Computed properties of Na2AlScTeSe3 (C2/m)

Na2AlScTeSe3 was built from Na2YBiTe4 (P2/m) by replacing Bi by Sc, then replacing Y by Al, then replacing 75% of the Te by Se in an ordered pattern.

The geometry is from HSE06 (VASP, 450 eV cutoff) under symmetry constraints. Values from r2SCAN (VASP) and the machine-learned potential PET-OMat-S follow a separate relaxation.

Computing times, on virtual CPUs of a shared Intel Xeon server
Method | k-points | One run
HSE06 (VASP) | 2×2×2 | 5.4 min on 16 CPUs
r2SCAN (VASP) | 4×4×4 | 3.3 min on 6 CPUs
B3PW91 (VASP) | 2×2×2 | 3.2 min on 12 CPUs
PET-OMat-S | n/a | under 1 s on 1 CPU
One run is the wall time to compute the 16-atom cell from scratch, at fixed geometry with those k-points, plus any analysis of its bands, orbitals and charges, which differs between methods. Semilocal runs correct the energies, forces and stresses of HSE06 (VASP) for a coarse k-mesh, and a single run's time leaves them out.

Spin-orbit coupling is left out of the properties listed below, though the crystal holds Te. The HSE06 k-mesh is coarse, which can put its gap about 0.05 eV off.

data_Na2AlScTeSe3
_symmetry_space_group_name_H-M 'C2/m'
_symmetry_Int_Tables_number 12
_cell_length_a 13.69
_cell_length_b 7.801
_cell_length_c 8.415
_cell_angle_alpha 90
_cell_angle_beta 122.34
_cell_angle_gamma 90
loop_
_atom_site_label
_atom_site_fract_x
_atom_site_fract_y
_atom_site_fract_z
Na1 0 0 0
Na2 0 0.5 0
Na3 0.25 0.25 0
Al1 0.25 0.25 0.5
Se1 0.2395 0 0.6962
Te1 0.2526 0 0.2736
Se2 0.0206 0.2512 0.2942
Sc1 0 0 0.5
Sc2 0 0.5 0.5

At 0 K, PET-OMat-S finds no imaginary vibration at the zone centre. Its HSE06 energy of mixing from Na2AlScTe4 and Na2AlScSe4 in the P2/m structure is +25 meV/atom.

Property | HSE06 | r2SCAN | PET-OMat-S
Band gap (eV) | 1.35 | 0.98 | n/a
Formation energy (eV/atom) | −1.319 | −1.358 | −1.147
Volume per atom (Å³) | 23.73 | 23.68 | 24.31
Bulk modulus (GPa) | n/a | n/a | 40

In HSE06 the gap is direct in this ordered cell; the valence edge is mainly Se p and Te p; the conduction edge is mainly Al s and Sc d. PBEsol in the program VASP disagrees on the band gap, giving 0.50 eV. The hybrid B3PW91 in the program VASP disagrees on the band gap, giving 1.78 eV.